Relaxed structures: C9H5N

Biaxial strain was applied to C9H5N in the (010) plane. Positive strain is tensile. The atoms and the rest of the lattice relaxed, so that the only stress is the imposed one.

C9H5N (P-1), -1.5% biaxial strain in the (010) plane, relaxed in r2SCAN+D3(BJ):
{"group": "P-1", "cell": {"a": 3.705, "b": 8.796, "c": 10.02, "alpha": 103.25, "beta": 93.42, "gamma": 92.66}, "sites": [["C", "2i", 0.0268, 0.7687, 0.7639], ["C", "2i", 0.08, 0.2287, 0.1236], ["C", "2i", 0.1376, 0.7616, 0.6372], ["C", "2i", 0.2338, 0.7524, 0.5219], ["C", "2i", 0.3354, 0.8719, 0.3291], ["C", "2i", 0.3434, 0.7424, 0.3884], ["C", "2i", 0.4368, 0.4019, 0.8202], ["C", "2i", 0.4445, 0.855, 0.1972], ["C", "2i", 0.4611, 0.6023, 0.3111], ["H", "2i", 0.1945, 0.2397, 0.0287], ["H", "2i", 0.2441, 0.982, 0.3846], ["H", "2i", 0.3455, 0.509, 0.8825], ["H", "2i", 0.4423, 0.9533, 0.1485], ["H", "2i", 0.4708, 0.4995, 0.3528], ["N", "2i", 0.4437, 0.2785, 0.8768]]}

C9H5N (P-1), -1.5% biaxial strain in the (010) plane, relaxed in rVV10:
{"group": "P-1", "cell": {"a": 3.715, "b": 8.758, "c": 10.047, "alpha": 103.26, "beta": 93.75, "gamma": 92.47}, "sites": [["C", "2i", 0.0295, 0.7706, 0.7647], ["C", "2i", 0.0769, 0.2256, 0.1222], ["C", "2i", 0.1397, 0.7621, 0.6376], ["C", "2i", 0.236, 0.7517, 0.5219], ["C", "2i", 0.3339, 0.8721, 0.3283], ["C", "2i", 0.345, 0.7415, 0.3882], ["C", "2i", 0.433, 0.4041, 0.8208], ["C", "2i", 0.442, 0.8554, 0.1961], ["C", "2i", 0.4655, 0.6002, 0.3108], ["H", "2i", 0.1925, 0.2375, 0.0277], ["H", "2i", 0.2404, 0.9832, 0.3839], ["H", "2i", 0.3399, 0.5121, 0.8832], ["H", "2i", 0.4364, 0.9545, 0.147], ["H", "2i", 0.4779, 0.4965, 0.3529], ["N", "2i", 0.4433, 0.2794, 0.8781]]}

C9H5N (P-1), -1.5% biaxial strain in the (010) plane, relaxed in r2SCAN+rVV10:
{"group": "P-1", "cell": {"a": 3.677, "b": 8.785, "c": 10.019, "alpha": 103.21, "beta": 93.63, "gamma": 92.8}, "sites": [["C", "2i", 0.0275, 0.7694, 0.7644], ["C", "2i", 0.0792, 0.2277, 0.123], ["C", "2i", 0.1379, 0.7618, 0.6375], ["C", "2i", 0.2339, 0.7523, 0.5221], ["C", "2i", 0.3353, 0.8717, 0.329], ["C", "2i", 0.3432, 0.7421, 0.3885], ["C", "2i", 0.438, 0.4027, 0.82], ["C", "2i", 0.4439, 0.8547, 0.197], ["C", "2i", 0.4605, 0.6017, 0.3113], ["H", "2i", 0.1943, 0.2391, 0.0281], ["H", "2i", 0.2441, 0.9822, 0.3845], ["H", "2i", 0.3469, 0.51, 0.8824], ["H", "2i", 0.4415, 0.953, 0.148], ["H", "2i", 0.4702, 0.4988, 0.3533], ["N", "2i", 0.445, 0.2791, 0.8769]]}

C9H5N (P-1), +3% biaxial strain in the (010) plane, other dimensions held, relaxed in r2SCAN+D3(BJ):
{"group": "P-1", "cell": {"a": 3.874, "b": 8.792, "c": 10.479, "alpha": 104.21, "beta": 93.43, "gamma": 92.63}, "sites": [["C", "2i", 0.0416, 0.7578, 0.7371], ["C", "2i", 0.0584, 0.2397, 0.1549], ["C", "2i", 0.1498, 0.7529, 0.6158], ["C", "2i", 0.2469, 0.7483, 0.5066], ["C", "2i", 0.3383, 0.8748, 0.326], ["C", "2i", 0.3569, 0.7439, 0.3796], ["C", "2i", 0.4153, 0.3911, 0.8226], ["C", "2i", 0.4459, 0.8631, 0.2003], ["C", "2i", 0.486, 0.6079, 0.3021], ["H", "2i", 0.1568, 0.2418, 0.0615], ["H", "2i", 0.2394, 0.9826, 0.3809], ["H", "2i", 0.3177, 0.496, 0.8841], ["H", "2i", 0.4331, 0.9635, 0.1576], ["H", "2i", 0.4939, 0.4964, 0.6614], ["N", "2i", 0.4328, 0.2666, 0.8744]]}

C9H5N (P-1), +3% biaxial strain in the (010) plane, other dimensions held, relaxed in rVV10:
{"group": "P-1", "cell": {"a": 3.886, "b": 8.749, "c": 10.508, "alpha": 104.1, "beta": 93.76, "gamma": 92.35}, "sites": [["C", "2i", 0.0375, 0.758, 0.7384], ["C", "2i", 0.0632, 0.239, 0.1533], ["C", "2i", 0.1462, 0.7528, 0.617], ["C", "2i", 0.2443, 0.748, 0.5076], ["C", "2i", 0.336, 0.876, 0.3263], ["C", "2i", 0.3553, 0.7437, 0.3806], ["C", "2i", 0.4135, 0.3926, 0.8218], ["C", "2i", 0.4446, 0.8646, 0.2006], ["C", "2i", 0.4866, 0.6064, 0.3031], ["H", "2i", 0.1627, 0.2413, 0.0597], ["H", "2i", 0.2356, 0.9849, 0.3811], ["H", "2i", 0.3148, 0.4986, 0.8829], ["H", "2i", 0.4309, 0.9662, 0.1578], ["H", "2i", 0.4925, 0.499, 0.6601], ["N", "2i", 0.4316, 0.2665, 0.8742]]}

C9H5N (P-1), +3% biaxial strain in the (010) plane, other dimensions held, relaxed in r2SCAN+rVV10:
{"group": "P-1", "cell": {"a": 3.846, "b": 8.786, "c": 10.478, "alpha": 104.37, "beta": 93.64, "gamma": 92.69}, "sites": [["C", "2i", 0.0415, 0.758, 0.7373], ["C", "2i", 0.0587, 0.2393, 0.1547], ["C", "2i", 0.1499, 0.753, 0.616], ["C", "2i", 0.2473, 0.7482, 0.5067], ["C", "2i", 0.3372, 0.8747, 0.3261], ["C", "2i", 0.3573, 0.7437, 0.3796], ["C", "2i", 0.4148, 0.3915, 0.8229], ["C", "2i", 0.4443, 0.8629, 0.2003], ["C", "2i", 0.4874, 0.6076, 0.3019], ["H", "2i", 0.1579, 0.2415, 0.0612], ["H", "2i", 0.2375, 0.9827, 0.3813], ["H", "2i", 0.3166, 0.4966, 0.8846], ["H", "2i", 0.4303, 0.9634, 0.1576], ["H", "2i", 0.4911, 0.4967, 0.6615], ["N", "2i", 0.4339, 0.2669, 0.8747]]}
